Computed properties of FeNiZn4CdAg (Pmmm)

This crystal was built from MnNiZn6 (P4/mmm) by replacing 33.3% of the Zn by Cd in an ordered pattern, then replacing Mn by Fe, then making a 1 + 1 superlattice of Cd and Ag (100) planes (on the ordered crystal's own axes).

Method
VASP relaxed the cell in PBEsol, with PBE PAW potentials (Fe, Ni, Zn, Ag, Cd), a 450 eV cutoff, Gaussian smearing of 0.1 eV. That geometry also served for r2SCAN (VASP). A copy was also relaxed with the machine-learned potential PET-OMat-S.

Computing times, on virtual CPUs of a shared Intel Xeon server
Method | k-points | One run
PBEsol (VASP) | 9×7×7 | not given
r2SCAN (VASP) | 9×7×7 | not given
PET-OMat-S | n/a | under 1 s on 1 CPU
PBEsol+DMFT (w2dynamics) | 10×6×6 | 14 min on 8 CPUs
One run is the wall time to compute the 8-atom cell from scratch, at fixed geometry with those k-points, plus any analysis of its bands, orbitals and charges, which differs between methods. DMFT's k-points and times are for primitive cells, which can have fewer atoms, and one run covers its bands and all the iterations of its loop.

The spins were started parallel, and another order may lie lower. The k-mesh alone can make changes of about 3% in the density of states, so its trend here is hardly resolved.

Structure
The crystal is orthorhombic, Pmmm (No. 47), with a = 3.727 Å, b = 5.463 Å, c = 5.463 Å. Its sites are Fe 1a (0, 0, 0); Ni 1g (0, 1/2, 1/2); Ag 1c (0, 0, 1/2); Cd 1e (0, 1/2, 0); Zn 4v (1/2, 0.247, 0.257).

Properties
Property | PBEsol | PET-OMat-S | r2SCAN
Formation energy (eV/atom) | 0.035 | 0.037 | n/a
Spin moment per atom (μB) | 0.30 | n/a | 0.34
Volume per atom (Å³) | 13.91 | 14.69 | n/a
Bulk modulus (GPa) | n/a | 98 | n/a

It has no band gap in PBEsol, and the states at the Fermi level are mainly Fe d and Ni d. With 13×9×9 k-points in place of 9×7×7, PBEsol gives a spin moment per atom of 0.27 μB. PBEsol in the program GPAW has no result, as it didn't converge within the allowed steps. Dynamical mean-field theory (PBEsol+DMFT in w2dynamics; U = 6.6 eV and J = 0.82 eV on Fe d; U = 8.5 eV and J = 0.93 eV on Ni d) describes the paramagnet at 600 K. Such results depend on U and J. The paramagnet is a metal whose quasiparticles are damped, so its mass enhancement is rough. It has a mass enhancement of 4.0 and unscreened d moments of up to 1.7 μB.

Stability
At 0 K, PET-OMat-S finds no imaginary vibration in a supercell of 64 atoms. In PBEsol it is unstable against its elements.